Computed properties of La6Bi3PS2 (C2/m)

La6Bi3PS2 was modelled from La6As3PSe2 (C2/m) by replacing As by Bi, then replacing Se by S.

How was it computed?
r2SCAN: meta-GGA DFT (our DFT code), gave the structure
HSE06: hybrid DFT (our DFT code), relaxed for itself
PBEsol: plane-wave DFT (our DFT code), relaxed for itself

Computing times, on virtual CPUs of a shared AMD EPYC server
Method | k-points | One run
r2SCAN (our DFT code) | 7×4×7 | 1.7 min on 2 CPUs
r2SCAN (VASP) | 7×4×7 | not given
PBEsol (our DFT code) | 7×4×7 | 2.3 min on 1 CPU
r2SCAN+SOC (our DFT code) | 7×4×7 | 3.2 min on 6 CPUs
HSE06 (our DFT code) | 7×4×7 | 78 s on 12 CPUs
HSE12 (our DFT code) | 7×4×7 | 81 s on 12 CPUs
One run is the wall time to compute the 12-atom cell from scratch, at fixed geometry with those k-points, plus any analysis of its bands, orbitals and charges, which differs between methods.

The formation energy's elemental references include orthorhombic P and the S8 molecule. HSE06 tends to make a metal's bands too wide and its moments too large, so a GGA is often nearer to measurement. The density of states is a broadened average over interpolated bands, and can be 20% or more from the value at the Fermi level itself.

Where are the atoms?
The crystal is monoclinic (C2/m). Its primitive cell in extended XYZ format, in Å:
12
Lattice="0 4.454 0 -2.0618 0 8.6908 9.728 -2.227 -0.027" pbc="T T T"
P -1.031 0 4.345
Bi 0 0 0
Bi 5.082 0 5.787
Bi 2.584 2.227 2.877
S 6.135 0 1.423
S 1.532 2.227 7.241
La 3.186 0 0.602
La 4.48 2.227 8.062
La 1.878 0 5.146
La 5.788 2.227 3.518
La -1.431 2.227 6.374
La 9.097 0 2.29

What does the calculation predict?
Method | Formation energy (eV/atom) | Volume per atom (Å³) | Density of states within 0.4 eV of E_F (states/eV per atom)
r2SCAN | −1.733 | 31.36 | 0.39
HSE06 | −1.697 | 30.95 | 0.32
PBEsol | −1.497 | 29.95 | 0.41

It has no band gap in r2SCAN, and the states at the Fermi level are mainly La d. It has none in HSE06 or HSE12 either.

What is known of its stability?
At 0 K, the machine-learned potential PET-MAD-S 1.6 finds no imaginary vibration in a supercell of 24 atoms.